Crystal record: TiMo2 (Cmcm)

TiMo2 was modelled from TaMo2 (Cmcm) by replacing Ta by Ti.

We optimised the atoms and lattice with plane-wave r2SCAN, keeping the symmetry. For comparison we relaxed it with the hybrid HSE06 and PBEsol.

Computing times, on virtual CPUs of a shared AMD EPYC server
Method | k-points | One run
r2SCAN | 12×9×12 | 79 s on 1 CPU
PBEsol | 12×9×12 | 62 s on 1 CPU
HSE06 | 10×7×10 | 35 s on 8 CPUs
One run is the wall time to compute the 6-atom cell from scratch, at fixed geometry with those k-points, plus any analysis of its bands, orbitals and charges, which differs between methods.

HSE06 tends to make a metal's bands too wide and its moments too large, so a GGA is often nearer to measurement. The density of states is a broadened average over interpolated bands, and can be 20% or more from the value at the Fermi level itself.

The crystal is orthorhombic (Cmcm). Its primitive cell in JSON:
{"lattice_angstrom": [[3.1341, 0.0, 0.0], [0.0, 0.0, 4.5125], [1.567, -6.6545, 0.0]], "species": ["Mo", "Mo", "Mo", "Mo", "Ti", "Ti"], "fractional": [[0.4119, 0.75, 0.1761], [0.5881, 0.25, 0.8239], [0.7551, 0.75, 0.4899], [0.2449, 0.25, 0.5101], [0.0811, 0.75, 0.8378], [0.9189, 0.25, 0.1622]]}

Property | Method and value
Formation energy (eV/atom) | r2SCAN gives −0.129, HSE06 gives −0.099, PBEsol gives −0.143
Volume per atom (Å³) | r2SCAN gives 15.69, HSE06 gives 15.53, PBEsol gives 15.30
Bulk modulus (GPa) | PBEsol gives 212
Density of states at E_F (states/eV per atom) | r2SCAN gives 0.82, HSE06 gives 0.65, PBEsol gives 0.82
Shear modulus (GPa) | PBEsol gives 73
Debye temperature from elasticity (K) | PBEsol gives 392

It has no band gap in r2SCAN, and the states at the Fermi level are mainly Mo d and Ti d. It has none in HSE06 either. The force field EAM disagrees on the shear modulus, giving 95 GPa.

A sample of this composition has been made, with a cell that fits Im-3m (quoted by Blazina et al., 1982).

At 0 K, r2SCAN finds no imaginary vibration at the zone centre.